Relaxed structures: Y2PbTe4

Films of Y2PbTe4 with (001) faces were cut to different thicknesses. Each has the bulk's composition, and bare surfaces. Indices refer to the conventional cell of the ordered crystal (C2/m). The in-plane lattice was held at the bulk's, and all atoms relaxed.

The (001) surface of Y2PbTe4 (C2/m), 6.8 Å film, relaxed in PBEsol:
7
Lattice="8.5753 -0.0008 0 -1.105 4.2107 0 0 0 19.2909" pbc="T T F"
Te 3.702 3.221 7.259
Y 5.875 1.541 8.504
Te 0.108 2.279 8.513
Pb 3.093 0.811 9.645
Y 0.311 0.082 10.787
Te 4.973 3.555 10.778
Te 1.379 2.612 12.032

The (001) surface of Y2PbTe4 (C2/m), 13.6 Å film, relaxed in PBEsol:
14
Lattice="8.5753 -0.0008 0 -1.105 4.2107 0 0 0 26.1" pbc="T T F"
Te 3.889 3.147 6.937
Y 5.732 1.39 8.456
Pb 2.69 0.927 9.434
Te -0.127 2.265 9.456
Te 4.405 3.381 10.633
Y 7.109 4.125 11.628
Te 2.424 0.624 12.58
Te 6.855 1.81 13.52
Y 1.065 2.52 14.472
Te 3.769 3.264 15.467
Te 0.83 0.17 16.644
Pb 6.589 1.508 16.666
Y 3.547 1.044 17.644
Te 4.285 3.498 19.163

The (001) surface of Y2PbTe4 (C2/m), 20.4 Å film, relaxed in PBEsol:
21
Lattice="8.5753 -0.0008 0 -1.105 4.2107 0 0 0 32.9091" pbc="T T F"
Te 3.88 3.176 6.911
Y 5.724 1.42 8.404
Te -0.109 2.238 9.398
Pb 2.735 0.836 9.498
Te 4.384 3.387 10.596
Y 7.108 4.112 11.541
Te 2.397 0.624 12.659
Te 6.787 1.778 13.374
Y 0.932 2.492 14.534
Te 3.309 3.12 16.368
Te 0.487 0.127 16.541
Pb 6.186 1.623 16.455
Y 2.865 0.755 18.375
Te 5.585 1.467 19.535
Te 1.399 2.622 20.25
Y 4.159 3.344 21.368
Te 6.883 4.069 22.313
Pb 1.062 2.411 23.411
Te 3.905 1.008 23.511
Y 6.648 1.826 24.505
Te 8.492 0.069 25.998
